Relaxed structures: TiTa2Si2

In TiTa2Si2, every Ta atom was replaced by Zr or Nb. Each began in the structure of TiTa2Si2, and the atoms and the lattice relaxed within its symmetry.

TiTa2Si2 (P4/mbm), relaxed in BLYP (VASP):
{"group": "P4/mbm", "cell": {"a": 6.73, "c": 3.571}, "sites": [["Si", "4g", 0.1285, 0.3715, 0], ["Ta", "4h", 0.172, 0.672, 0.5], ["Ti", "2a", 0, 0, 0]]}

TiTa2Si2 (P4/mbm), relaxed in r2SCAN+rVV10 (VASP):
{"group": "P4/mbm", "cell": {"a": 6.62, "c": 3.491}, "sites": [["Si", "4g", 0.1275, 0.3725, 0], ["Ta", "4h", 0.1721, 0.6721, 0.5], ["Ti", "2a", 0, 0, 0]]}

TiZr2Si2 (P4/mbm), relaxed in BLYP (VASP):
{"group": "P4/mbm", "cell": {"a": 6.945, "c": 3.821}, "sites": [["Si", "4g", 0.1259, 0.3741, 0], ["Ti", "2a", 0, 0, 0], ["Zr", "4h", 0.1748, 0.6748, 0.5]]}

TiZr2Si2 (P4/mbm), relaxed in r2SCAN+rVV10 (VASP):
{"group": "P4/mbm", "cell": {"a": 6.854, "c": 3.746}, "sites": [["Si", "4g", 0.1254, 0.3746, 0], ["Ti", "2a", 0, 0, 0], ["Zr", "4h", 0.1741, 0.6741, 0.5]]}

TiZr2Si2 (P4/mbm), relaxed in r2SCAN-L (VASP):
{"group": "P4/mbm", "cell": {"a": 6.852, "c": 3.757}, "sites": [["Si", "4g", 0.1254, 0.3746, 0], ["Ti", "2a", 0, 0, 0], ["Zr", "4h", 0.1741, 0.6741, 0.5]]}

TiNb2Si2 (P4/mbm), relaxed in BLYP (VASP):
{"group": "P4/mbm", "cell": {"a": 6.773, "c": 3.571}, "sites": [["Nb", "4h", 0.1723, 0.6723, 0.5], ["Si", "4g", 0.128, 0.372, 0], ["Ti", "2a", 0, 0, 0]]}

TiNb2Si2 (P4/mbm), relaxed in r2SCAN+rVV10 (VASP):
{"group": "P4/mbm", "cell": {"a": 6.669, "c": 3.495}, "sites": [["Nb", "4h", 0.1725, 0.6725, 0.5], ["Si", "4g", 0.1271, 0.3729, 0], ["Ti", "2a", 0, 0, 0]]}

TiNb2Si2 (P4/mbm), relaxed in r2SCAN-L (VASP):
{"group": "P4/mbm", "cell": {"a": 6.664, "c": 3.499}, "sites": [["Nb", "4h", 0.1722, 0.6722, 0.5], ["Si", "4g", 0.1271, 0.3729, 0], ["Ti", "2a", 0, 0, 0]]}

TiZr2Si2 (P4/mbm), held on the lattice of TiTa2Si2, relaxed in BLYP (VASP):
{"group": "P4/mbm", "cell": {"a": 6.73, "c": 3.572}, "sites": [["Si", "4g", 0.1247, 0.3753, 0], ["Ti", "2a", 0, 0, 0], ["Zr", "4h", 0.1759, 0.6759, 0.5]]}

TiZr2Si2 (P4/mbm), held on the lattice of TiTa2Si2, relaxed in r2SCAN+rVV10 (VASP):
{"group": "P4/mbm", "cell": {"a": 6.62, "c": 3.491}, "sites": [["Si", "4g", 0.1244, 0.3756, 0], ["Ti", "2a", 0, 0, 0], ["Zr", "4h", 0.1756, 0.6756, 0.5]]}

TiZr2Si2 (P4/mbm), held on the lattice of TiTa2Si2, relaxed in r2SCAN-L (VASP):
{"group": "P4/mbm", "cell": {"a": 6.626, "c": 3.505}, "sites": [["Si", "4g", 0.1244, 0.3756, 0], ["Ti", "2a", 0, 0, 0], ["Zr", "4h", 0.1754, 0.6754, 0.5]]}
